Relaxed structures: Cd3Hg2S4Te

Films of Cd3Hg2S4Te were cut with (010) or (100) faces. Each has the bulk's composition, and bare surfaces. Indices refer to the conventional cell of the ordered crystal (Imm2). On the tetragonal axes of the simpler crystal in which Cd and Hg aren't told apart, (010) is of the type {100} and (100) is of the type {100}. The in-plane lattice was held at the bulk's, and all atoms relaxed.

The (010) surface of Cd3Hg2S4Te (Imm2), 8.5 Å film, relaxed in HSE06:
40
Lattice="29.9042 0 0 0 4.2858 0 0 0 19.3663" pbc="T T F"
S 25.973 0 5.915
S 18.989 0 6.023
S 1.851 0 6.483
Te 7.606 0 6.519
Cd 20.171 2.143 6.471
S 13.264 0 6.699
Cd 26.986 2.143 6.685
Hg 2.863 2.143 7.229
Cd 14.409 2.143 7.174
Hg 24.168 0 7.616
Hg 8.933 2.143 7.609
Te 22.446 2.143 8.07
Hg 17.808 0 8.245
Cd 0.216 0 8.405
S 28.709 2.143 8.476
S 16.425 2.143 8.669
Cd 5.973 0 8.776
Cd 12.028 0 8.891
S 4.575 2.143 9.072
S 10.695 2.143 9.342
S 25.647 0 10.025
S 19.528 0 10.294
Cd 26.98 2.143 10.475
Cd 20.925 2.143 10.59
S 1.473 0 10.698
S 13.757 0 10.89
Cd 15.168 2.143 10.962
Hg 2.856 2.143 11.121
Te 7.494 0 11.297
Hg 23.886 0 11.757
Hg 9.215 2.143 11.75
Hg 17.816 0 12.137
Cd 29.361 0 12.192
Cd 12.034 0 12.682
S 28.216 2.143 12.667
Te 22.558 2.143 12.847
Cd 5.219 0 12.895
S 16.803 2.143 12.884
S 4.037 2.143 13.343
S 11.021 2.143 13.451

The (010) surface of Cd3Hg2S4Te (Imm2), 8.5 Å film, relaxed in PBEsol:
40
Lattice="29.5893 0 0 0 4.2442 0 0 0 19.3663" pbc="T T F"
S 25.718 0 5.915
S 18.775 0 6.009
S 1.837 0 6.496
Te 7.512 0 6.543
Cd 19.94 2.122 6.523
S 13.089 0 6.715
Cd 26.694 2.122 6.739
Hg 2.827 2.122 7.298
Cd 14.22 2.122 7.251
Hg 23.941 0 7.636
Hg 8.823 2.122 7.669
Te 22.212 2.122 8.084
Hg 17.633 0 8.236
Cd 0.234 0 8.417
S 28.424 2.122 8.5
S 16.257 2.122 8.678
Cd 5.929 0 8.807
Cd 11.906 0 8.912
S 4.543 2.122 9.113
S 10.586 2.122 9.382
S 25.381 0 9.985
S 19.338 0 10.253
Cd 26.701 2.122 10.454
Cd 20.724 2.122 10.559
S 1.462 0 10.688
S 13.629 0 10.866
Cd 15.028 2.122 10.949
Hg 2.838 2.122 11.131
Te 7.417 0 11.283
Hg 23.617 0 11.698
Hg 9.146 2.122 11.731
Hg 17.622 0 12.069
Cd 29.015 0 12.115
Cd 11.899 0 12.627
S 27.883 2.122 12.651
Cd 5.145 0 12.844
Te 22.306 2.122 12.823
S 16.631 2.122 12.87
S 3.98 2.122 13.357
S 10.924 2.122 13.451

The (010) surface of Cd3Hg2S4Te (Imm2), 8.5 Å film, relaxed in r2SCAN:
40
Lattice="29.768 0 0 0 4.2924 0 0 0 19.3663" pbc="T T F"
S 25.89 0 5.888
S 18.893 0 5.984
S 1.853 0 6.473
Te 7.577 0 6.513
Cd 20.053 2.146 6.497
S 13.183 0 6.686
Cd 26.859 2.146 6.716
Cd 14.311 2.146 7.204
Hg 2.845 2.146 7.266
Hg 24.057 0 7.563
Hg 8.889 2.146 7.646
Te 22.345 2.146 8.072
Hg 17.721 0 8.213
Cd 0.227 0 8.4
S 28.596 2.146 8.494
S 16.349 2.146 8.671
Cd 5.951 0 8.769
Cd 11.968 0 8.889
S 4.571 2.146 9.105
S 10.66 2.146 9.378
S 25.544 0 9.988
S 19.455 0 10.261
Cd 26.852 2.146 10.477
Cd 20.835 2.146 10.597
S 1.465 0 10.695
S 13.712 0 10.872
Cd 15.111 2.146 10.966
Hg 2.837 2.146 11.153
Te 7.461 0 11.294
Hg 23.773 0 11.72
Hg 9.173 2.146 11.804
Hg 17.729 0 12.1
Cd 29.195 0 12.162
Cd 11.975 0 12.651
S 28.067 2.146 12.68
Cd 5.169 0 12.869
S 16.737 2.146 12.893
Te 22.461 2.146 12.854
S 4.009 2.146 13.382
S 11.006 2.146 13.478

The (100) surface of Cd3Hg2S4Te (Imm2), 8.5 Å film, relaxed in HSE06:
40
Lattice="4.2803 0 0 0 29.9042 0 0 0 19.3662" pbc="T T F"
S 0 4.209 5.939
S 0 28.109 6.186
Te 0 22.146 6.301
S 0 11.027 6.373
Hg 2.14 3.129 6.588
Hg 2.14 9.821 6.775
S 0 16.452 6.804
Cd 2.14 27.063 6.882
Cd 2.14 15.322 7.387
Cd 2.14 20.859 7.45
Cd 0 5.747 7.925
Cd 0 29.743 8.092
S 2.14 1.248 8.258
Te 2.14 7.512 8.304
Hg 0 23.845 8.483
Cd 0 12.049 8.687
S 2.14 25.336 8.695
S 2.14 13.443 9.017
Hg 0 17.747 8.952
S 2.14 19.189 9.277
S 0 4.237 10.089
S 0 28.395 10.35
Hg 2.14 2.795 10.414
S 0 10.384 10.671
Cd 2.14 27.001 10.679
Hg 2.14 8.893 10.883
S 0 16.2 11.109
Te 0 22.464 11.063
Cd 2.14 14.791 11.274
Cd 2.14 20.699 11.441
Cd 0 5.907 11.916
Cd 0 0.37 11.979
Cd 0 12.111 12.484
S 2.14 1.5 12.562
Hg 0 24.773 12.591
Hg 0 18.081 12.778
S 2.14 25.979 12.993
Te 2.14 7.194 13.065
S 2.14 13.157 13.18
S 2.14 19.161 13.427

The (100) surface of Cd3Hg2S4Te (Imm2), 8.5 Å film, relaxed in PBEsol:
40
Lattice="4.2441 0 0 0 29.5893 0 0 0 19.3662" pbc="T T F"
S 0 4.18 5.941
S 0 27.811 6.18
Te 0 21.887 6.313
S 0 10.943 6.396
Hg 2.122 3.118 6.64
Hg 2.122 9.746 6.846
S 0 16.274 6.816
Cd 2.122 26.801 6.938
Cd 2.122 15.176 7.464
Cd 2.122 20.65 7.511
Cd 0 5.68 7.932
Cd 0 29.418 8.084
S 2.122 1.219 8.266
Te 2.122 7.426 8.33
Hg 0 23.578 8.484
Cd 0 11.916 8.708
S 2.122 25.055 8.703
Hg 0 17.548 8.963
S 2.122 13.288 9.056
S 2.122 18.974 9.309
S 0 4.179 10.058
S 0 28.083 10.31
Hg 2.122 2.754 10.403
S 0 10.26 10.663
Cd 2.122 26.711 10.658
Hg 2.122 8.784 10.883
Te 0 22.221 11.036
S 0 16.014 11.101
Cd 2.122 14.623 11.282
Cd 2.122 20.474 11.435
Cd 0 0.381 11.902
Cd 0 5.855 11.855
Cd 0 12.006 12.428
S 2.122 1.479 12.55
Hg 0 24.54 12.521
Hg 0 17.913 12.726
S 2.122 25.738 12.971
Te 2.122 7.092 13.053
S 2.122 13.016 13.186
S 2.122 18.975 13.425

The (100) surface of Cd3Hg2S4Te (Imm2), 8.5 Å film, relaxed in r2SCAN:
40
Lattice="4.2875 0 0 0 29.768 0 0 0 19.3662" pbc="T T F"
S 0 4.189 5.915
S 0 27.969 6.168
Te 0 22.019 6.286
S 0 11.017 6.358
Hg 2.144 3.127 6.611
Hg 2.144 9.815 6.806
S 0 16.375 6.776
Cd 2.144 26.951 6.906
Cd 2.144 15.267 7.41
Cd 2.144 20.768 7.481
Cd 0 5.717 7.908
Cd 0 29.598 8.077
S 2.144 1.223 8.264
Te 2.144 7.475 8.3
Hg 0 23.718 8.469
Cd 0 11.998 8.687
S 2.144 25.213 8.708
Hg 0 17.652 8.937
S 2.144 13.38 9.031
S 2.144 19.092 9.303
S 0 4.208 10.063
S 0 28.264 10.335
Hg 2.144 2.768 10.429
S 0 10.329 10.658
Cd 2.144 26.882 10.679
Hg 2.144 8.834 10.897
S 0 16.107 11.102
Te 0 22.359 11.066
Cd 2.144 14.714 11.289
Cd 2.144 20.601 11.458
Cd 0 5.884 11.886
Cd 0 0.383 11.956
Cd 0 12.067 12.461
S 2.144 1.491 12.59
Hg 0 24.699 12.56
Hg 0 18.011 12.755
S 2.144 25.901 13.008
Te 2.144 7.135 13.08
S 2.144 13.085 13.198
S 2.144 19.073 13.451

The (100) surface of Cd3Hg2S4Te (Imm2), 8.5 Å film, relaxed in r2SCAN+D3(BJ):
40
Lattice="4.2694 0 0 0 29.5475 0 0 0 19.3662" pbc="T T F"
S 0 4.152 5.9
S 0 27.752 6.167
S 0 10.963 6.34
Te 0 21.857 6.29
Hg 2.135 3.093 6.615
Hg 2.135 9.757 6.802
S 0 16.274 6.762
Cd 2.135 26.738 6.921
Cd 2.135 15.163 7.406
Cd 2.135 20.614 7.498
Cd 0 5.67 7.892
Cd 0 29.369 8.079
S 2.135 1.208 8.276
Te 2.135 7.424 8.291
Hg 0 23.529 8.485
Cd 0 11.912 8.677
S 2.135 25.02 8.731
Hg 0 17.518 8.936
S 2.135 13.286 9.03
S 2.135 18.95 9.322
S 0 4.176 10.044
S 0 28.06 10.337
Hg 2.135 2.745 10.43
S 0 10.246 10.635
Cd 2.135 26.686 10.689
Hg 2.135 8.755 10.881
S 0 15.982 11.091
Te 0 22.198 11.075
Cd 2.135 14.595 11.287
Cd 2.135 20.444 11.474
Cd 0 5.84 11.868
Cd 0 0.39 11.96
Cd 0 11.964 12.445
S 2.135 1.5 12.604
Hg 0 24.53 12.565
Hg 0 17.866 12.751
S 2.135 25.737 13.026
Te 2.135 7.083 13.076
S 2.135 12.979 13.199
S 2.135 18.925 13.466
